Relaxed structures: MoPt2Si3

A uniaxial stress strained MoPt2Si3 along [001]. Positive strain is tensile. The atoms and the rest of the lattice relaxed, so that the only stress is the imposed one.

MoPt2Si3 (Pmc21), -0.5% uniaxial strain along [001], relaxed in PBEsol (Quantum ESPRESSO):
{"group": "Pmc2_1", "cell": {"a": 3.493, "b": 9.143, "c": 5.436}, "sites": [["Mo", "2a", 0, 0.3952, 0.4991], ["Pt", "2a", 0, 0.2862, 0.9986], ["Pt", "2b", 0.5, 0.032, 0.0046], ["Si", "2a", 0, 0.1252, 0.344], ["Si", "2b", 0.5, 0.2227, 0.6834], ["Si", "2b", 0.5, 0.4352, 0.1717]]}

MoPt2Si3 (Pmc21), -1% uniaxial strain along [001], relaxed in PBEsol (Quantum ESPRESSO):
{"group": "Pmc2_1", "cell": {"a": 3.5, "b": 9.149, "c": 5.408}, "sites": [["Mo", "2a", 0, 0.3953, 0.499], ["Pt", "2a", 0, 0.2862, 0.9984], ["Pt", "2b", 0.5, 0.0321, 0.0051], ["Si", "2a", 0, 0.125, 0.3444], ["Si", "2b", 0.5, 0.2228, 0.6832], ["Si", "2b", 0.5, 0.4351, 0.1711]]}

MoPt2Si3 (Pmc21), -1.5% uniaxial strain along [001], relaxed in PBEsol (Quantum ESPRESSO):
{"group": "Pmc2_1", "cell": {"a": 3.507, "b": 9.156, "c": 5.381}, "sites": [["Mo", "2a", 0, 0.3955, 0.4989], ["Pt", "2a", 0, 0.2862, 0.9983], ["Pt", "2b", 0.5, 0.0323, 0.0057], ["Si", "2a", 0, 0.1248, 0.3448], ["Si", "2b", 0.5, 0.223, 0.6831], ["Si", "2b", 0.5, 0.435, 0.1704]]}

MoPt2Si3 (Pmc21), -1.5% uniaxial strain along [001], other dimensions held, relaxed in PBEsol (Quantum ESPRESSO):
{"group": "Pmc2_1", "cell": {"a": 3.487, "b": 9.136, "c": 5.381}, "sites": [["Mo", "2a", 0, 0.3953, 0.4988], ["Pt", "2a", 0, 0.2863, 0.998], ["Pt", "2b", 0.5, 0.0325, 0.0064], ["Si", "2a", 0, 0.125, 0.3447], ["Si", "2b", 0.5, 0.2227, 0.6826], ["Si", "2b", 0.5, 0.4354, 0.1708]]}
